Rb4K4Se3S (Pm)

This crystal was built from RbKS (Pnma) by replacing 75% of the S by Se in an ordered pattern.

How was it computed?
Structure relaxed by HSE06 in a DFT program. Relaxed separately: r2SCAN, the machine-learned potential MACE-MPA-0 and r2SCAN+D3(BJ)-ATM.

Computing times, on virtual CPUs of a shared Intel Xeon server
Method | k-points | One run
HSE06 | 2×3×2 | 3.5 min on 2 CPUs
r2SCAN | 3×5×3 | 5.4 min on 1 CPU
r2SCAN+D3(BJ)-ATM | 3×5×3 | 2.5 min on 4 CPUs
MACE-MPA-0 | n/a | under 1 s on 1 CPU
One run is the wall time to compute the 12-atom cell from scratch, at fixed geometry with those k-points, plus any analysis of its bands, orbitals and charges, which differs between methods. Semilocal runs correct the energies, forces and stresses of HSE06 for a coarse k-mesh, and a single run's time leaves them out.

The formation energy's elemental references include the S8 molecule. The HSE06 k-mesh is coarse, which can put its gap about 0.05 eV off.

Where are the atoms?
The crystal is monoclinic (Pm). Its primitive cell in POSCAR format:
Rb4K4Se3S
1.0
8.5245 0 -0.0284
0 5.1304 0
-0.0327 0 9.783
S Se K Rb
1 3 4 4
Direct
0.7633 0.25 0.3905
0.2357 0.75 0.6095
0.7383 0.75 0.8884
0.2636 0.25 0.114
0.6508 0.25 0.0813
0.3546 0.75 0.9258
0.8483 0.75 0.5668
0.1367 0.25 0.4262
0.5273 0.25 0.672
0.4799 0.75 0.3248
0.978 0.75 0.1792
0.0234 0.25 0.8217

What is known of its stability?
At 0 K, HSE06 finds no imaginary vibration at the zone centre.

What does the calculation predict?
Property | HSE06 | r2SCAN | MACE-MPA-0 | r2SCAN+D3(BJ)-ATM
Band gap (eV) | 2.91 | 2.60 | n/a | 2.69
Formation energy (eV/atom) | −1.159 | −1.282 | −1.067 | −1.318
Volume per atom (Å³) | 35.65 | 35.21 | 35.90 | 34.37
Bulk modulus (GPa) | n/a | n/a | 17 | n/a
Harmonic-mean electron mass (m_e) | n/a | 0.295 | n/a | 0.295
Harmonic-mean hole mass (m_e) | n/a | 1.67 | n/a | 1.64
Shear modulus (GPa) | n/a | n/a | 9 | n/a

In HSE06 the gap is direct.